Relaxed structures: SnSiO4

Hydrostatic pressure was applied to SnSiO4. The atoms and the lattice relaxed at each pressure.

SnSiO4 (Cmmm), at 2 GPa, relaxed in PBE:
{"group": "Cmmm", "cell": {"a": 6.307, "b": 6.478, "c": 2.97}, "sites": [["O", "4h", 0.2195, 0, 0.5], ["O", "4i", 0, 0.3232, 0], ["Si", "2c", 0, 0.5, 0.5], ["Sn", "2a", 0, 0, 0]]}

SnSiO4 (Cmmm), at 4 GPa, relaxed in PBE:
{"group": "Cmmm", "cell": {"a": 6.288, "b": 6.455, "c": 2.963}, "sites": [["O", "4h", 0.2197, 0, 0.5], ["O", "4i", 0, 0.3229, 0], ["Si", "2c", 0, 0.5, 0.5], ["Sn", "2a", 0, 0, 0]]}

SnSiO4 (Cmmm), at 8 GPa, relaxed in PBE:
{"group": "Cmmm", "cell": {"a": 6.255, "b": 6.412, "c": 2.951}, "sites": [["O", "4h", 0.22, 0, 0.5], ["O", "4i", 0, 0.3226, 0], ["Si", "2c", 0, 0.5, 0.5], ["Sn", "2a", 0, 0, 0]]}
